Tetragonal K2AgNbO4 from first principles

This crystal was modelled from K2NaNbO4 (I-4) by replacing Na by Ag.

We optimised the atoms and lattice with plane-wave PBEsol in our DFT code, keeping the symmetry. We then ran the hybrid HSE06 (VASP) and the hybrid HISS+SOC (our DFT code) on the result. For comparison we relaxed it with the machine-learned potential MACE-MPA-0.

Computing times, on virtual CPUs of a shared Intel Xeon server
Method | k-points | One run
PBEsol (our DFT code) | 6×6×6 | 79 s on 1 CPU
r2SCAN (Quantum ESPRESSO) | 6×6×6 | not given
MVS (VASP) | 6×6×6 | not given
HISS+SOC (our DFT code) | 3×3×3 | 5.7 min on 2 CPUs
HSE06 (VASP) | 3×3×3 | not given
MACE-MPA-0 | n/a | 1.1 s on 1 CPU
One run is the wall time to compute the 8-atom cell from scratch, at fixed geometry with those k-points, plus any analysis of its bands, orbitals and charges, which differs between methods.

HISS is a doubly range-separated hybrid on PBE, with exact exchange only at middle range.

data_K2AgNbO4
_symmetry_space_group_name_H-M 'I-4'
_symmetry_Int_Tables_number 82
_cell_length_a 5.631
_cell_length_b 5.631
_cell_length_c 9.534
_cell_angle_alpha 90
_cell_angle_beta 90
_cell_angle_gamma 90
loop_
_atom_site_label
_atom_site_fract_x
_atom_site_fract_y
_atom_site_fract_z
O1 0.1694 0.2867 0.3596
Ag1 0 0 0.5
K1 0 0 0
K2 0.5 0 0.25
Nb1 0 0.5 0.25

K has 4 O at 2.59 to 2.68 Å; Nb has 4 O at 1.86 Å; Ag has 4 O at 2.30 Å.

Property | Method and value
Band gap (eV) | PBEsol gives 2.26, HSE06 gives 3.86, HISS+SOC gives 4.47
Formation energy (eV/atom) | PBEsol gives −1.846, MACE-MPA-0 gives −1.960
Volume per atom (Å³) | PBEsol gives 18.89, MACE-MPA-0 gives 20.47
Mean static permittivity | PBEsol gives 7.5
Bulk modulus (GPa) | PBEsol gives 43, MACE-MPA-0 gives 38
Harmonic-mean electron mass (m_e) | PBEsol gives 0.661
Long-wavelength refractive index | PBEsol gives 1.82

In PBEsol the gap is indirect; the valence edge is mainly Ag d and O p. r2SCAN in our DFT code has no result, as it relaxes the parent to another structure.

At 0 K, PBEsol finds no imaginary vibration at the zone centre.